Relaxed structures: LuMn2Ge2

Films of LuMn2Ge2 with (100) faces were cut to different thicknesses. Each has the bulk's composition, and bare surfaces. The in-plane lattice was held at the bulk's, and all atoms relaxed.

LuMn2Ge2 (I4/mmm), spin-polarized, relaxed in PBEsol:
{"group": "I4/mmm", "cell": {"a": 3.836, "c": 10.614}, "sites": [["Ge", "4e", 0, 0, 0.3827], ["Lu", "2a", 0, 0, 0], ["Mn", "4d", 0, 0.5, 0.25]]}

LuMn2Ge2 (I4/mmm), spin-polarized, relaxed in r2SCAN (doubtful):
{"group": "I4/mmm", "cell": {"a": 3.875, "c": 10.91}, "sites": [["Ge", "4e", 0, 0, 0.386], ["Lu", "2a", 0, 0, 0], ["Mn", "4d", 0, 0.5, 0.25]]}

The (100) surface of LuMn2Ge2 (I4/mmm), 3.8 Å film, spin-polarized, relaxed in PBEsol:
10
Lattice="10.6143 0 0 0 3.8363 0 0 0 14.9182" pbc="T T F"
Ge 1.394 1.918 6.097
Ge 9.22 1.918 6.097
Mn 2.709 0 6.593
Mn 7.905 0 6.593
Lu 5.307 1.918 7.178
Lu 0 0 7.741
Mn 2.598 1.918 8.325
Mn 8.016 1.918 8.325
Ge 3.913 0 8.821
Ge 6.701 0 8.821

The (100) surface of LuMn2Ge2 (I4/mmm), 3.8 Å film, spin-polarized, relaxed in r2SCAN (doubtful):
10
Lattice="10.9114 0 0 0 3.8747 0 0 0 14.9182" pbc="T T F"
Ge 1.438 1.937 6.118
Ge 9.474 1.937 6.118
Mn 2.913 0 6.442
Mn 7.998 0 6.442
Lu 5.456 1.937 7.261
Lu 0 0 7.658
Mn 2.542 1.937 8.476
Mn 8.369 1.937 8.476
Ge 4.018 0 8.801
Ge 6.894 0 8.801

The (100) surface of LuMn2Ge2 (I4/mmm), 5.8 Å film, spin-polarized, relaxed in PBEsol:
15
Lattice="10.6143 0 0 0 3.8363 0 0 0 16.8364" pbc="T T F"
Ge 1.255 1.918 6.406
Ge 9.359 1.918 6.406
Mn 2.637 0 6.588
Mn 7.977 0 6.588
Lu 5.307 1.918 6.617
Lu 0 0 8.418
Ge 4.088 0 8.418
Ge 6.526 0 8.418
Mn 2.655 1.918 8.418
Mn 7.96 1.918 8.418
Mn 2.637 0 10.248
Mn 7.977 0 10.248
Lu 5.307 1.918 10.219
Ge 1.255 1.918 10.431
Ge 9.359 1.918 10.431

The (100) surface of LuMn2Ge2 (I4/mmm), 5.8 Å film, spin-polarized, relaxed in r2SCAN (doubtful):
15
Lattice="10.9114 0 0 0 3.8747 0 0 0 16.8364" pbc="T T F"
Mn 2.784 0 6.282
Mn 8.127 0 6.282
Ge 1.243 1.937 6.266
Ge 9.669 1.937 6.266
Lu 5.456 1.937 6.589
Lu 0 0 8.418
Ge 4.185 0 8.418
Ge 6.726 0 8.418
Mn 2.591 1.937 8.418
Mn 8.32 1.937 8.418
Lu 5.456 1.937 10.248
Mn 2.784 0 10.554
Mn 8.127 0 10.554
Ge 1.243 1.937 10.57
Ge 9.669 1.937 10.57

The (100) surface of LuMn2Ge2 (I4/mmm), 7.7 Å film, spin-polarized, relaxed in PBEsol:
20
Lattice="10.6143 0 0 0 3.8363 0 0 0 18.7547" pbc="T T F"
Ge 1.294 1.918 6.322
Ge 9.321 1.918 6.322
Mn 2.687 0 6.61
Mn 7.928 0 6.61
Lu 5.307 1.918 6.778
Lu 0 0 8.222
Mn 2.695 1.918 8.356
Mn 7.919 1.918 8.356
Ge 4.073 0 8.579
Ge 6.541 0 8.579
Ge 1.234 1.918 10.176
Ge 9.38 1.918 10.176
Mn 2.612 0 10.398
Mn 8.003 0 10.398
Lu 5.307 1.918 10.533
Lu 0 0 11.977
Mn 2.621 1.918 12.145
Mn 7.994 1.918 12.145
Ge 4.014 0 12.432
Ge 6.601 0 12.432

The (100) surface of LuMn2Ge2 (I4/mmm), 7.7 Å film, spin-polarized, relaxed in r2SCAN (doubtful):
20
Lattice="10.9114 0 0 0 3.8747 0 0 0 18.7547" pbc="T T F"
Mn 2.798 0 6.24
Mn 8.113 0 6.24
Ge 1.242 1.937 6.175
Ge 9.669 1.937 6.175
Lu 5.456 1.937 6.562
Lu 0 0 8.268
Mn 2.638 1.937 8.303
Mn 8.273 1.937 8.303
Ge 4.224 0 8.388
Ge 6.687 0 8.388
Ge 1.232 1.937 10.367
Ge 9.68 1.937 10.367
Mn 2.818 0 10.452
Mn 8.094 0 10.452
Lu 5.456 1.937 10.487
Lu 0 0 12.193
Mn 2.658 1.937 12.515
Mn 8.254 1.937 12.515
Ge 4.214 0 12.58
Ge 6.698 0 12.58
